Relaxed structures: ScTi3In3

Films of ScTi3In3 were cut with (0001), (10-10) or (10-11) faces. Each has the bulk's composition, and bare surfaces. Indices refer to the conventional cell of the ordered crystal (P63/m). The in-plane lattice was held at the bulk's, and all atoms relaxed.

ScTi3In3 (P63/m), relaxed in PBEsol:
{"group": "P6_3/m", "cell": {"a": 8.177, "c": 4.683}, "sites": [["In", "6h", 0.0803, 0.4524, 0.75], ["Sc", "2c", "1/3", "2/3", 0.25], ["Ti", "6h", 0.0132, 0.2125, 0.25]]}

The (0001) surface of ScTi3In3 (P63/m), 11.7 Å film, relaxed in r2SCAN:
35
Lattice="8.2573 0 0 -4.1286 7.151 0 0 0 22.3666" pbc="T T F"
In -1.276 3.311 6.304
In 1.899 4.391 6.304
In -0.623 6.6 6.304
Sc 4.129 2.384 6.439
Ti 6.602 0.106 6.585
Ti 0.919 1.381 6.585
Ti 4.865 5.665 6.585
In 4.825 0.553 8.813
Ti -0.777 1.534 8.788
In 2.195 2.696 8.813
In 5.366 3.902 8.813
Sc 0 4.767 8.788
Ti 3.189 5.711 8.788
Ti -2.412 7.057 8.788
Ti 6.53 0.089 11.183
Ti 0.94 1.451 11.183
Sc 4.129 2.384 11.183
In -1.2 3.228 11.183
In 1.933 4.497 11.183
Ti 4.915 5.611 11.183
In -0.733 6.577 11.183
In 4.825 0.553 13.553
Ti -0.777 1.534 13.578
In 2.195 2.696 13.553
In 5.366 3.902 13.553
Sc 0 4.767 13.578
Ti 3.189 5.711 13.578
Ti -2.412 7.057 13.578
Ti 6.602 0.106 15.782
Ti 0.919 1.381 15.782
Ti 4.865 5.665 15.782
Sc 4.129 2.384 15.927
In -1.276 3.311 16.063
In 1.899 4.391 16.063
In -0.623 6.6 16.063

The (0001) surface of ScTi3In3 (P63/m), 11.7 Å film, relaxed in PBEsol:
35
Lattice="8.1773 0 0 -4.0886 7.0817 0 0 0 22.3666" pbc="T T F"
In -1.25 3.276 6.344
In 1.877 4.361 6.344
In -0.627 6.527 6.344
Sc 4.089 2.361 6.478
Ti 6.53 0.124 6.635
Ti 0.931 1.365 6.635
Ti 4.805 5.593 6.635
In 4.771 0.555 8.837
Ti -0.756 1.522 8.811
In 2.184 2.673 8.837
In 5.311 3.854 8.837
Sc 0 4.721 8.808
Ti 3.149 5.667 8.811
Ti -2.393 6.975 8.811
Ti 6.478 0.097 11.183
Ti 0.934 1.423 11.183
Sc 4.089 2.361 11.183
In -1.185 3.205 11.183
In 1.905 4.452 11.183
Ti 4.854 5.561 11.183
In -0.72 6.506 11.183
In 4.771 0.555 13.529
In 2.184 2.673 13.529
In 5.311 3.854 13.529
Ti -0.756 1.522 13.556
Sc 0 4.721 13.559
Ti 3.149 5.667 13.556
Ti -2.393 6.975 13.556
Ti 6.53 0.124 15.731
Ti 0.931 1.365 15.731
Ti 4.805 5.593 15.731
Sc 4.089 2.361 15.888
In -1.25 3.276 16.023
In 1.877 4.361 16.023
In -0.627 6.527 16.023

The (10-10) surface of ScTi3In3 (P63/m), 14.2 Å film, relaxed in r2SCAN:
28
Lattice="8.2573 0 0 0 4.7254 0 0 0 26.977" pbc="T T F"
Ti 6.592 3.544 6.721
In 4.778 1.181 6.92
Ti 0.747 3.544 7.937
Ti 7.366 1.181 8.053
In 2.199 1.181 8.588
Sc 4.233 3.544 8.71
In 7.011 3.544 9.754
In 5.331 1.181 10.328
In 2.03 3.544 10.715
Sc 0.143 1.181 11.037
Ti 4.873 3.544 12.038
Ti 3.195 1.181 12.102
In 7.537 3.544 12.915
Ti 5.885 1.181 13.492
Ti 2.372 3.544 13.485
In 0.72 1.181 14.062
Ti 3.384 1.181 14.939
Ti 5.062 3.544 14.875
Sc 8.114 3.544 15.94
In 6.227 1.181 16.262
In 2.926 3.544 16.649
In 1.246 1.181 17.223
Sc 4.024 1.181 18.267
In 6.059 3.544 18.389
Ti 0.892 3.544 18.924
Ti 7.51 1.181 19.04
In 3.479 3.544 20.057
Ti 1.666 1.181 20.256

The (10-10) surface of ScTi3In3 (P63/m), 14.2 Å film, relaxed in PBEsol:
28
Lattice="8.1773 0 0 0 4.6833 0 0 0 26.977" pbc="T T F"
Ti 6.541 3.512 6.815
In 4.738 1.171 6.965
Ti 0.764 3.512 7.981
Ti 7.321 1.171 8.096
In 2.185 1.171 8.67
Sc 4.192 3.512 8.743
In 6.949 3.512 9.791
In 5.277 1.171 10.352
In 2.009 3.512 10.743
Sc 0.143 1.171 11.069
Ti 3.164 1.171 12.136
Ti 4.818 3.512 12.054
In 7.472 3.512 12.911
Ti 5.825 1.171 13.482
Ti 2.352 3.512 13.495
In 0.706 1.171 14.066
Ti 5.014 3.512 14.841
Ti 3.359 1.171 14.923
Sc 8.034 3.512 15.908
In 6.168 1.171 16.234
In 2.901 3.512 16.625
In 1.229 1.171 17.186
Sc 3.985 1.171 18.234
In 5.993 3.512 18.307
Ti 0.856 3.512 18.881
Ti 7.413 1.171 18.996
In 3.439 3.512 20.012
Ti 1.636 1.171 20.162

The (10-11) surface of ScTi3In3 (P63/m), 7.8 Å film, relaxed in r2SCAN:
28
Lattice="9.5138 -0.0009 0 -3.5827 7.4396 0 0 0 20.5198" pbc="T T F"
In -0.537 3.565 6.755
In 5.309 1.318 6.955
Ti 1.382 1.109 7.085
Ti -2.075 5.838 7.307
Sc 1.333 5.802 7.746
Ti 8.151 1.095 7.875
In 3.257 3.351 7.956
In 4.52 5.797 8.008
Ti 3.105 0.723 8.971
Sc 6.35 3.478 8.951
Ti 0.803 2.534 9.128
Ti -2.912 7.225 9.455
In 5.957 0.443 9.761
In -0.853 5.103 9.779
In 1.97 4.599 10.74
In 8.256 1.819 10.758
Ti 4.028 2.477 11.065
Ti 0.313 7.169 11.392
Ti 1.595 1.54 11.549
Sc 4.281 6.224 11.569
In 6.11 3.905 12.512
Ti 6.062 1.167 12.645
In -2.14 6.351 12.564
Sc -0.216 3.9 12.774
Ti 3.192 3.865 13.213
Ti 3.317 1.154 13.435
In 8.904 0.944 13.564
In 1.653 6.137 13.765

The (10-11) surface of ScTi3In3 (P63/m), 7.8 Å film, relaxed in PBEsol:
28
Lattice="9.4234 0 0 -3.548 7.3675 0 0 0 20.5198" pbc="T T F"
In -0.602 3.488 6.812
In 5.287 1.24 6.956
Ti 1.357 1.019 7.143
Ti -2.148 5.747 7.4
Sc 1.267 5.695 7.75
Ti 8.119 1.01 7.936
In 3.204 3.244 7.867
In 4.399 5.673 8.279
Ti 3.072 0.64 8.944
Sc 6.3 3.387 8.926
Ti 0.806 2.483 9.143
Ti -2.883 7.138 9.558
In 5.899 0.407 9.748
In -0.865 5.022 9.83
In 1.972 4.587 10.69
In 8.18 1.835 10.772
Ti 3.99 2.471 10.962
Ti 0.301 7.126 11.377
Ti 1.583 1.602 11.576
Sc 4.231 6.222 11.594
In 6.131 3.936 12.24
Ti 5.959 1.232 12.583
In -2.097 6.366 12.653
Sc -0.16 3.915 12.77
Ti 3.255 3.862 13.12
Ti 3.298 1.223 13.376
In 8.791 1.001 13.563
In 1.709 6.121 13.708
